Relaxed structures: Nb2WMoS8

The amount of Ta in Nb2WMoS8 was varied, by putting it in place of one Nb atom (site 1 of 2) in cells of 36 and 24 atoms. In each cell the atoms and the lattice relaxed.

Nb2WMoS8 (P3m1), relaxed in PBE+D3(BJ) (GPAW):
{"group": "P3m1", "cell": {"a": 3.224, "c": 23.937}, "sites": [["Mo", "1a", 0, 0, 0.8751], ["Nb", "1a", 0, 0, 0.3748], ["Nb", "1c", "2/3", "1/3", 0.1247], ["S", "1a", 0, 0, 0.0582], ["S", "1a", 0, 0, 0.191], ["S", "1a", 0, 0, 0.5606], ["S", "1a", 0, 0, 0.69], ["S", "1c", "2/3", "1/3", 0.3086], ["S", "1c", "2/3", "1/3", 0.4414], ["S", "1c", "2/3", "1/3", 0.8108], ["S", "1c", "2/3", "1/3", 0.9395], ["W", "1c", "2/3", "1/3", 0.6253]]}

Ta substituting for Nb (site 1 of 2) in Nb2WMoS8 (P3m1), 16.7% Ta, relaxed in PBE+D3(BJ) (GPAW) (doubtful):
{"group": "P31m", "cell": {"a": 5.586, "c": 23.943}, "sites": [["Mo", "3c", 0, 0.3333, 0.8748], ["Nb", "2b", "1/3", "2/3", 0.1248], ["Nb", "3c", 0, "1/3", 0.375], ["S", "1a", 0, 0, 0.3088], ["S", "1a", 0, 0, 0.4415], ["S", "1a", 0, 0, 0.8106], ["S", "1a", 0, 0, 0.9392], ["S", "2b", "1/3", "2/3", 0.3087], ["S", "2b", "1/3", "2/3", 0.4415], ["S", "2b", "1/3", "2/3", 0.8106], ["S", "2b", "1/3", "2/3", 0.9392], ["S", "3c", 0, 0.333, 0.0582], ["S", "3c", 0, 0.3332, 0.1911], ["S", "3c", 0, 0.3333, 0.5607], ["S", "3c", 0, 0.3333, 0.69], ["Ta", "1a", 0, 0, 0.1248], ["W", "1a", 0, 0, 0.6254], ["W", "2b", "1/3", "2/3", 0.6254]]}
